Crystal record: Hf2Ti2Cd2AlGa (Pmm2)

Hf2Ti2Cd2AlGa was derived from HfTiInAl (P4mm) by making a 2 + 2 superlattice of Al and Ga (100) planes, then replacing In by Cd.

The geometry is from r2SCAN (our DFT code, 500 eV cutoff) under symmetry constraints. Values from the hybrid HSE06 (our DFT code), PBEsol (our DFT code) and the machine-learned potential SevenNet-0 follow a separate relaxation.

Computing times, on virtual CPUs of a shared AMD EPYC server
Method | k-points | One run
r2SCAN (our DFT code) | 11×4×3 | 3.4 min on 2 CPUs
r2SCAN (VASP) | 11×4×3 | not given
PBEsol (our DFT code) | 11×4×3 | 2.9 min on 1 CPU
r2SCAN+SOC (our DFT code) | 11×4×3 | 7.1 min on 6 CPUs
HSE12 (our DFT code) | 10×4×3 | 8.2 min on 12 CPUs
HSE06 (our DFT code) | 10×4×3 | 4.9 min on 16 CPUs
SevenNet-0 | n/a | under 1 s on 1 CPU
One run is the wall time to compute the 16-atom cell from scratch, at fixed geometry with those k-points, plus any analysis of its bands, orbitals and charges, which differs between methods.

HSE06 tends to make a metal's bands too wide and its moments too large, so a GGA is often nearer to measurement. The density of states is a broadened average over interpolated bands, and can be 20% or more from the value at the Fermi level itself.

data_Hf2Ti2Cd2AlGa
_symmetry_space_group_name_H-M 'Pmm2'
_symmetry_Int_Tables_number 25
_cell_length_a 2.937
_cell_length_b 11.615
_cell_length_c 8.575
_cell_angle_alpha 90
_cell_angle_beta 90
_cell_angle_gamma 90
loop_
_atom_site_label
_atom_site_fract_x
_atom_site_fract_y
_atom_site_fract_z
Ga1 0.5 0.1291 0.2384
Al1 0.5 0.3772 0.2381
Ti1 0 0.2487 0.456
Ti2 0 0 0.4504
Ti3 0 0.5 0.4592
Cd1 0.5 0.1235 0.7194
Cd2 0.5 0.3737 0.7186
Hf1 0 0.2493 0.0004
Hf2 0 0 0.0065
Hf3 0 0.5 0.9968

At 0 K, SevenNet-0 finds no imaginary vibration in a supercell of 64 atoms.

Property | r2SCAN | HSE06 | PBEsol | SevenNet-0
Formation energy (eV/atom) | −0.239 | −0.209 | −0.247 | −0.277
Volume per atom (Å³) | 18.28 | 18.43 | 17.82 | 18.55
Bulk modulus (GPa) | n/a | n/a | n/a | 100
Density of states within 0.4 eV of E_F (states/eV per atom) | 0.78 | 0.61 | 0.80 | n/a

It has no band gap in r2SCAN, and the states at the Fermi level are mainly Ti d and Hf d. It has none in HSE12 or HSE06 either.